Computed properties of MnFe4Ni2Ga (Amm2)

MnFe4Ni2Ga was modelled from MnFe6Ga (P-6m2) by replacing 33.3% of the Fe by Ni in an ordered pattern.

The geometry is from PBEsol (420 eV cutoff) under symmetry constraints. Values from the machine-learned potential PET-OMat-S and r2SCAN follow a separate relaxation.

Computing times, on virtual CPUs of a shared AMD EPYC server
Method | k-points | One run
PBEsol | 8×8×9 | 3 min on 1 CPU
r2SCAN | 8×8×9 | 2.5 min on 1 CPU
PET-OMat-S | n/a | under 1 s on 1 CPU
PBEsol+DMFT (w2dynamics) | 8×8×8 | not given
One run is the wall time to compute the 8-atom cell from scratch, at fixed geometry with those k-points, plus any analysis of its bands, orbitals and charges, which differs between methods. DMFT's k-points and times are for primitive cells, which can have fewer atoms, and one run covers its bands and all the iterations of its loop.

The formation energy's elemental references include antiferromagnetic fcc Mn. The density of states is a broadened average over interpolated bands, and can be 20% or more from the value at the Fermi level itself. Bulk MnFe4Ni2Ga was computed with parallel spins. At its relaxed geometry under PBEsol, the lower of two antiparallel starts ends about 65 meV per magnetic atom higher, and no other order was tried.

Property | Method and value
Formation energy (eV/atom) | PET-OMat-S gives −0.039
Spin moment per atom (μB) | r2SCAN gives 1.98
Volume per atom (Å³) | PET-OMat-S gives 11.61
Bulk modulus (GPa) | PET-OMat-S gives 179
Density of states within 0.4 eV of E_F (states/eV per atom) | r2SCAN gives 0.76

Dynamical mean-field theory (PBEsol+DMFT in w2dynamics; U = 6.6 eV and J = 0.82 eV on Fe d; U = 6 eV and J = 0.76 eV on Mn d; U = 8.5 eV and J = 0.93 eV on Ni d) describes the paramagnet at 600 K. Such results depend on U and J. The paramagnet is a metal whose quasiparticles are damped, so its mass enhancement is rough. It has a mass enhancement of 3.1 and unscreened d moments of up to 2.0 μB.

At 0 K, PBEsol finds no imaginary vibration at the zone centre, though r2SCAN finds it unstable, with imaginary vibration at the zone centre (down to 112i cm⁻¹). Its PBEsol energy of mixing from MnFe6Ga and MnNi6Ga in the P-6m2 structure is +4 meV/atom.

The crystal is orthorhombic (Amm2). Its primitive cell in fractional coordinates:
a, b, c = 5.057, 4.931, 4.046 Å; α, β, γ = 90°, 90°, 119.18°
Mn 0.0066 0.0033 0
Fe 0.5133 0.4984 0
Fe 0.5133 0.0149 0
Fe 0.8227 0.1618 0.5
Fe 0.8227 0.6609 0.5
Ni 0.0085 0.5043 0
Ni 0.3233 0.1616 0.5
Ga 0.323 0.6615 0.5